Computed properties of ScIn5Sb2Te4 (P1)

ScIn5Sb2Te4 was derived from Sc3SbTe2 (Immm) by rearranging the Sb and Te atoms into a pattern of space group C2/c, then replacing 83.3% of the Sc by In in an ordered pattern.

We optimised the atoms and lattice with plane-wave r2SCAN in VASP. For comparison we relaxed it with PBEsol (VASP) and the machine-learned potential SevenNet-l3i5.

Computing times, on virtual CPUs of a shared Intel Xeon server
Method | k-points | One run
r2SCAN (VASP) | 6×5×6 | not given
r2SCAN (GPAW) | 6×5×6 | 20 min on 8 CPUs
PBEsol (VASP) | 6×5×6 | not given
SevenNet-l3i5 | n/a | under 1 s on 1 CPU
One run is the wall time to compute the 12-atom cell from scratch, at fixed geometry with those k-points, plus any analysis of its bands, orbitals and charges, which differs between methods.

The density of states is a broadened average over interpolated bands, and can be 20% or more from the value at the Fermi level itself.

Property | r2SCAN | PBEsol | SevenNet-l3i5
Formation energy (eV/atom) | −0.452 | −0.338 | −0.379
Volume per atom (Å³) | 29.53 | 28.49 | 29.95
Bulk modulus (GPa) | n/a | n/a | 35
Density of states within 0.4 eV of E_F (states/eV per atom) | 0.38 | 0.41 | n/a

It has no band gap in r2SCAN.

At 0 K, SevenNet-l3i5 finds no imaginary vibration at the zone centre. Its r2SCAN energy of mixing from Sc3SbTe2 and In3SbTe2 in the C2/c structure is +19 meV/atom.

The crystal is triclinic (P1). Its primitive cell in POSCAR format:
ScIn5Sb2Te4
1.0
4.356 6.1972 -0.0024
4.3666 -6.2049 0.0051
-2.1758 -3.0947 -6.551
In Sc Sb Te
5 1 2 4
Direct
0.0114 0.0067 0.9826
0.4824 0.4912 0.9941
0.1711 0.4986 0.3322
0.6664 0.9918 0.3346
0.3121 0.0055 0.6766
0.8339 0.5081 0.6681
0.2507 0.742 0.008
0.0699 0.2649 0.6483
0.7562 0.2579 0.9861
0.5955 0.7418 0.6733
0.9116 0.7369 0.3385
0.4389 0.2547 0.3575